Relaxed structures: Na2ScCrSe4

In Na2ScCrSe4, one Se atom in 16 (next to 1 Cr, 3 Na and 2 Sc) was replaced by S, Cl or As. All runs used one cell of 32 atoms, in which the atoms and the lattice relaxed.

Na2ScCrSe4 (P2/m), spin-polarized, relaxed in r2SCAN+rVV10:
{"group": "P2/m", "cell": {"a": 6.604, "b": 3.828, "c": 7.163, "beta": 108.07}, "sites": [["Cr", "1g", 0.5, 0, 0.5], ["Na", "1a", 0, 0, 0], ["Na", "1e", 0.5, 0.5, 0], ["Sc", "1f", 0, 0.5, 0.5], ["Se", "2m", 0.2503, 0, 0.7177], ["Se", "2n", 0.2758, 0.5, 0.2906]]}

Na2ScCrSe4 (P2/m), spin-polarized, relaxed in HSE06:
{"group": "P2/m", "cell": {"a": 6.632, "b": 3.841, "c": 7.241, "beta": 107.91}, "sites": [["Cr", "1g", 0.5, 0, 0.5], ["Na", "1a", 0, 0, 0], ["Na", "1e", 0.5, 0.5, 0], ["Sc", "1f", 0, 0.5, 0.5], ["Se", "2m", 0.2495, 0, 0.7144], ["Se", "2n", 0.2771, 0.5, 0.2939]]}

S substituting for Se (next to 1 Cr, 3 Na and 2 Sc) in Na2ScCrSe4 (P2/m), 1 in 16, spin-polarized, relaxed in r2SCAN:
32
Lattice="4.3791 0 6.8392 -6.6167 7.6677 -0.0036 -6.6167 -7.6677 -0.0036" pbc="T T T"
Na -6.63 -3.841 0.003
Na -9.914 -1.925 0.002
Na -13.225 0 -0.005
Na -9.914 1.925 0.002
Na -6.63 3.841 0.003
Se -2.284 -3.808 1.948
Se -8.923 0 1.948
Se -2.288 0 1.934
Se -2.284 3.808 1.948
Se -5.44 -5.745 1.99
Se -5.447 -1.913 1.991
Se -5.447 1.913 1.991
Se -5.44 5.745 1.99
Cr -4.421 -3.83 3.419
Sc -7.743 -1.924 3.415
Sc -1.09 -1.88 3.445
Cr -4.428 0 3.422
Cr 2.151 0 3.435
Sc -7.743 1.924 3.415
Sc -1.09 1.88 3.445
Cr -4.421 3.83 3.419
Se -3.421 -5.755 4.847
Se -3.401 -1.91 4.849
S 0.055 0 4.809
Se -3.401 1.91 4.849
Se -3.421 5.755 4.847
Se -6.565 -3.841 4.906
Se -6.567 0 4.898
Se -6.565 3.841 4.906
Na 1.044 -1.867 6.8
Na -2.199 0 6.806
Na 1.044 1.867 6.8

S substituting for Se (next to 1 Cr, 3 Na and 2 Sc) in Na2ScCrSe4 (P2/m), 1 in 16, spin-polarized, relaxed in PBEsol:
32
Lattice="4.3004 0 6.8386 -6.5111 7.5759 0.005 -6.5111 -7.5759 0.005" pbc="T T T"
Na -6.527 -3.795 0.01
Na -9.752 -1.902 0.016
Na -13.012 0 0.012
Na -9.752 1.902 0.016
Na -6.527 3.795 0.01
Se -2.266 0 1.95
Se -5.34 -5.674 2.014
Se -2.264 -3.757 1.963
Se -5.347 -1.89 2.017
Se -8.803 0 1.974
Se -5.347 1.89 2.017
Se -2.264 3.757 1.963
Se -5.34 5.674 2.014
Cr -4.356 -3.785 3.427
Sc -7.624 -1.903 3.427
Cr -4.361 0 3.43
Cr 2.103 0 3.437
Sc -7.624 1.903 3.427
Cr -4.356 3.785 3.427
Sc -1.071 -1.854 3.452
Sc -1.071 1.854 3.452
Se -3.389 -5.687 4.835
Se -3.367 -1.888 4.836
S 0.064 0 4.805
Se -3.367 1.888 4.836
Se -3.389 5.687 4.835
Se -6.453 -3.794 4.91
Se -6.454 0 4.899
Se -6.453 3.794 4.91
Na 1.018 -1.842 6.803
Na -2.177 0 6.812
Na 1.018 1.842 6.803

S substituting for Se (next to 1 Cr, 3 Na and 2 Sc) in Na2ScCrSe4 (P2/m), 1 in 16, spin-polarized, relaxed in r2SCAN+rVV10:
32
Lattice="4.358 0 6.7928 -6.5858 7.6344 -0.0029 -6.5858 -7.6344 -0.0029" pbc="T T T"
Na -6.599 -3.824 0.003
Na -9.867 -1.917 0.003
Na -13.164 0 -0.004
Na -9.867 1.917 0.003
Na -6.599 3.824 0.003
Se -2.275 -3.79 1.924
Se -8.881 0 1.925
Se -2.277 0 1.912
Se -2.275 3.79 1.924
Se -5.415 -5.72 1.966
Se -5.421 -1.905 1.968
Se -5.421 1.905 1.968
Se -5.415 5.72 1.966
Cr -4.401 -3.814 3.396
Sc -7.707 -1.916 3.392
Sc -1.085 -1.872 3.422
Cr -4.408 0 3.4
Cr 2.141 0 3.412
Sc -7.707 1.916 3.392
Sc -1.085 1.872 3.422
Cr -4.401 3.814 3.396
Se -3.406 -5.73 4.824
Se -3.386 -1.902 4.827
S 0.055 0 4.789
Se -3.386 1.902 4.827
Se -3.406 5.73 4.824
Se -6.535 -3.824 4.884
Se -6.537 0 4.876
Se -6.535 3.824 4.884
Na 1.037 -1.857 6.754
Na -2.187 0 6.76
Na 1.037 1.857 6.754

S substituting for Se (next to 1 Cr, 3 Na and 2 Sc) in Na2ScCrSe4 (P2/m), 1 in 16, spin-polarized, relaxed in HSE06:
32
Lattice="4.3776 0 6.8728 -6.6137 7.6605 -0.0041 -6.6137 -7.6605 -0.0041" pbc="T T T"
Na -6.628 -3.838 0.003
Na -9.908 -1.924 0.002
Na -13.217 0 -0.006
Na -9.908 1.924 0.002
Na -6.628 3.838 0.003
Se -5.435 -5.739 2.011
Se -2.285 -3.804 1.97
Se -5.442 -1.911 2.012
Se -8.923 0 1.97
Se -2.29 0 1.954
Se -5.442 1.911 2.012
Se -2.285 3.804 1.97
Se -5.435 5.739 2.011
Cr -4.419 -3.826 3.436
Sc -7.739 -1.922 3.431
Cr -4.425 0 3.438
Sc -7.739 1.922 3.431
Cr -4.419 3.826 3.436
Sc -1.088 -1.877 3.461
Cr 2.15 0 3.452
Sc -1.088 1.877 3.461
S 0.057 0 4.818
Se -3.421 -5.75 4.858
Se -6.559 -3.837 4.918
Se -3.4 -1.907 4.86
Se -6.561 0 4.91
Se -3.4 1.907 4.86
Se -6.559 3.837 4.918
Se -3.421 5.75 4.858
Na 1.044 -1.867 6.833
Na -2.202 0 6.84
Na 1.044 1.867 6.833

Cl substituting for Se (next to 1 Cr, 3 Na and 2 Sc) in Na2ScCrSe4 (P2/m), 1 in 16, spin-polarized, relaxed in r2SCAN:
32
Lattice="4.4022 0 6.8251 -6.6859 7.6816 0.0178 -6.6859 -7.6816 0.0178" pbc="T T T"
Na -6.673 -3.859 0.027
Na -10.049 -1.912 0.037
Na -13.355 0 0.043
Na -6.682 0 0.019
Na -10.049 1.912 0.037
Na -6.673 3.859 0.027
Se -8.808 0 1.83
Se -2.335 -3.852 1.939
Se -2.335 3.852 1.939
Se -5.55 -5.777 2.049
Se -5.493 -1.936 2.024
Se -2.314 0 1.967
Se -5.493 1.936 2.024
Se -5.55 5.777 2.049
Cr -4.484 -3.855 3.442
Sc -1.195 -1.991 3.395
Sc -7.829 -1.885 3.422
Cr -10.997 0 3.352
Cr -4.48 0 3.436
Sc -7.829 1.885 3.422
Sc -1.195 1.991 3.395
Cr -4.484 3.855 3.442
Se -3.431 -5.766 4.874
Se -6.646 -3.861 4.912
Se -3.457 -1.931 4.856
Se -6.631 0 4.915
Se -3.457 1.931 4.856
Se -6.646 3.861 4.912
Se -3.431 5.766 4.874
Cl -0.267 0 5.03
Na 1.065 -1.897 6.806
Na 1.065 1.897 6.806

Cl substituting for Se (next to 1 Cr, 3 Na and 2 Sc) in Na2ScCrSe4 (P2/m), 1 in 16, spin-polarized, relaxed in PBEsol:
32
Lattice="4.3259 0 6.8249 -6.5742 7.5902 0.0206 -6.5742 -7.5902 0.0206" pbc="T T T"
Na -6.556 -3.818 0.035
Na -9.889 -1.897 0.037
Na -9.889 1.897 0.037
Na -6.556 3.818 0.035
Na -13.125 0 0.054
Se -2.306 -3.805 1.943
Se -8.691 0 1.85
Se -2.306 3.805 1.943
Se -5.394 -1.911 2.045
Se -2.293 0 1.969
Se -5.394 1.911 2.045
Se -5.43 -5.727 2.081
Se -5.43 5.727 2.081
Cr -10.77 0 3.342
Cr -4.404 -3.807 3.443
Sc -1.188 -1.96 3.401
Sc -7.701 -1.869 3.433
Cr -4.407 0 3.438
Sc -7.701 1.869 3.433
Sc -1.188 1.96 3.401
Cr -4.404 3.807 3.443
Se -3.393 -5.712 4.859
Se -6.525 -3.816 4.902
Se -3.42 -1.907 4.85
Se -6.509 0 4.908
Se -3.42 1.907 4.85
Se -6.525 3.816 4.902
Se -3.393 5.712 4.859
Cl -0.252 0 4.994
Na 1.035 -1.87 6.805
Na -2.244 0 6.844
Na 1.035 1.87 6.805

Cl substituting for Se (next to 1 Cr, 3 Na and 2 Sc) in Na2ScCrSe4 (P2/m), 1 in 16, spin-polarized, relaxed in r2SCAN+rVV10:
32
Lattice="4.3809 0 6.7778 -6.6516 7.6476 0.0165 -6.6516 -7.6476 0.0165" pbc="T T T"
Na -6.64 -3.839 0.028
Na -10 -1.905 0.035
Na -13.286 0 0.041
Na -6.643 0 0.017
Na -10 1.905 0.035
Na -6.64 3.839 0.028
Se -8.767 0 1.806
Se -2.323 -3.832 1.914
Se -2.301 0 1.943
Se -2.323 3.832 1.914
Se -5.518 -5.75 2.021
Se -5.465 -1.926 1.998
Se -5.465 1.926 1.998
Se -5.518 5.75 2.021
Cr -10.941 0 3.327
Cr -4.46 -3.838 3.417
Sc -1.184 -1.98 3.372
Sc -7.791 -1.878 3.396
Cr -4.458 0 3.412
Sc -7.791 1.878 3.396
Sc -1.184 1.98 3.372
Cr -4.46 3.838 3.417
Se -3.416 -5.741 4.849
Se -3.438 -1.921 4.834
Se -3.438 1.921 4.834
Se -3.416 5.741 4.849
Se -6.611 -3.843 4.887
Se -6.598 0 4.889
Se -6.611 3.843 4.887
Cl -0.252 0 4.998
Na 1.058 -1.883 6.758
Na 1.058 1.883 6.758

Cl substituting for Se (next to 1 Cr, 3 Na and 2 Sc) in Na2ScCrSe4 (P2/m), 1 in 16, spin-polarized, relaxed in HSE06:
32
Lattice="4.4067 0 6.8617 -6.6915 7.6776 0.0171 -6.6915 -7.6776 0.0171" pbc="T T T"
Na -6.68 -3.856 0.027
Na -10.058 -1.904 0.042
Na -13.365 0 0.038
Na -6.689 0 0.02
Na -10.058 1.904 0.042
Na -6.68 3.856 0.027
Se -8.791 0 1.84
Se -2.345 -3.855 1.966
Se -5.49 -1.938 2.048
Se -2.321 0 1.987
Se -5.49 1.938 2.048
Se -2.345 3.855 1.966
Se -5.564 -5.761 2.066
Se -5.564 5.761 2.066
Sc -1.196 -1.989 3.412
Sc -7.831 -1.885 3.438
Cr -11.027 0 3.379
Sc -7.831 1.885 3.438
Sc -1.196 1.989 3.412
Cr -4.489 -3.854 3.46
Cr -4.482 0 3.452
Cr -4.489 3.854 3.46
Se -3.428 -5.75 4.889
Se -6.645 -3.86 4.923
Se -3.463 -1.932 4.864
Se -6.629 0 4.927
Se -3.463 1.932 4.864
Se -6.645 3.86 4.923
Se -3.428 5.75 4.889
Cl -0.29 0 5.039
Na 1.079 -1.912 6.848
Na 1.079 1.912 6.848

As substituting for Se (next to 1 Cr, 3 Na and 2 Sc) in Na2ScCrSe4 (P2/m), 1 in 16, spin-polarized, relaxed in r2SCAN:
32
Lattice="4.4398 0 6.9366 -6.6508 7.6217 -0.0395 -6.6508 -7.6217 -0.0395" pbc="T T T"
Na -3.308 -1.912 0.019
Na -3.308 1.912 0.019
Se -2.288 -3.819 1.947
Se -8.897 0 1.894
Se -2.307 0 1.928
Se -2.288 3.819 1.947
Se -5.454 -5.717 1.987
Se -5.456 -1.919 2.009
Se -5.456 1.919 2.009
Se -5.454 5.717 1.987
Cr -4.432 -3.818 3.434
Sc -7.769 -1.895 3.401
Sc -1.129 -1.883 3.404
Cr -4.44 0 3.433
Sc -7.769 1.895 3.401
Sc -1.129 1.883 3.404
Cr -4.432 3.818 3.434
Cr 2.163 0 3.511
Se -3.404 -5.709 4.877
Se -6.577 -3.87 4.899
Se -3.411 -1.904 4.863
Se -6.583 0 4.91
Se -3.411 1.904 4.863
Se -6.577 3.87 4.899
Se -3.404 5.709 4.877
As 0.15 0 4.961
Na -2.207 -3.797 6.895
Na -5.538 -1.905 6.87
Na -2.181 0 6.897
Na 4.435 0 6.934
Na -5.538 1.905 6.87
Na -2.207 3.797 6.895

As substituting for Se (next to 1 Cr, 3 Na and 2 Sc) in Na2ScCrSe4 (P2/m), 1 in 16, spin-polarized, relaxed in PBEsol:
32
Lattice="4.3203 0 6.9107 -6.5152 7.5546 -0.0115 -6.5152 -7.5546 -0.0115" pbc="T T T"
Na -3.252 -1.898 0.015
Na -6.487 0 -0.008
Na -3.252 1.898 0.015
Se -8.77 0 1.947
Se -5.334 -5.665 2.021
Se -2.261 -3.784 1.965
Se -5.335 -1.898 2.041
Se -2.271 0 1.962
Se -5.335 1.898 2.041
Se -2.261 3.784 1.965
Se -5.334 5.665 2.021
Cr -4.347 -3.777 3.445
Sc -7.625 -1.874 3.427
Sc -1.092 -1.878 3.436
Cr -4.353 0 3.445
Sc -7.625 1.874 3.427
Sc -1.092 1.878 3.436
Cr -4.347 3.777 3.445
Cr 2.045 0 3.504
Se -3.38 -5.667 4.859
Se -6.439 -3.792 4.915
Se -3.368 -1.887 4.855
Se -6.447 0 4.921
As 0.103 0 4.95
Se -3.368 1.887 4.855
Se -6.439 3.792 4.915
Se -3.38 5.667 4.859
Na -2.192 -3.767 6.891
Na -5.445 -1.882 6.887
Na 4.307 0 6.904
Na -5.445 1.882 6.887
Na -2.192 3.767 6.891

As substituting for Se (next to 1 Cr, 3 Na and 2 Sc) in Na2ScCrSe4 (P2/m), 1 in 16, spin-polarized, relaxed in r2SCAN+rVV10:
32
Lattice="4.4172 0 6.8902 -6.6185 7.5871 -0.0382 -6.6185 -7.5871 -0.0382" pbc="T T T"
Na -3.294 -1.905 0.018
Na -3.294 1.905 0.018
Se -2.277 -3.802 1.925
Se -8.859 0 1.874
Se -2.296 0 1.906
Se -2.277 3.802 1.925
Se -5.427 -5.691 1.963
Se -5.43 -1.909 1.986
Se -5.43 1.909 1.986
Se -5.427 5.691 1.963
Cr -4.41 -3.8 3.411
Sc -7.731 -1.887 3.381
Sc -1.122 -1.874 3.383
Cr -4.418 0 3.411
Sc -7.731 1.887 3.381
Sc -1.122 1.874 3.383
Cr -4.41 3.8 3.411
Cr 2.152 0 3.486
Se -3.395 -1.895 4.842
Se -3.395 1.895 4.842
Se -3.389 -5.684 4.856
Se -6.544 -3.851 4.878
Se -6.551 0 4.889
As 0.145 0 4.938
Se -6.544 3.851 4.878
Se -3.389 5.684 4.856
Na -2.198 -3.781 6.85
Na -5.512 -1.897 6.826
Na -5.512 1.897 6.826
Na -2.198 3.781 6.85
Na -2.173 0 6.851
Na 4.412 0 6.888
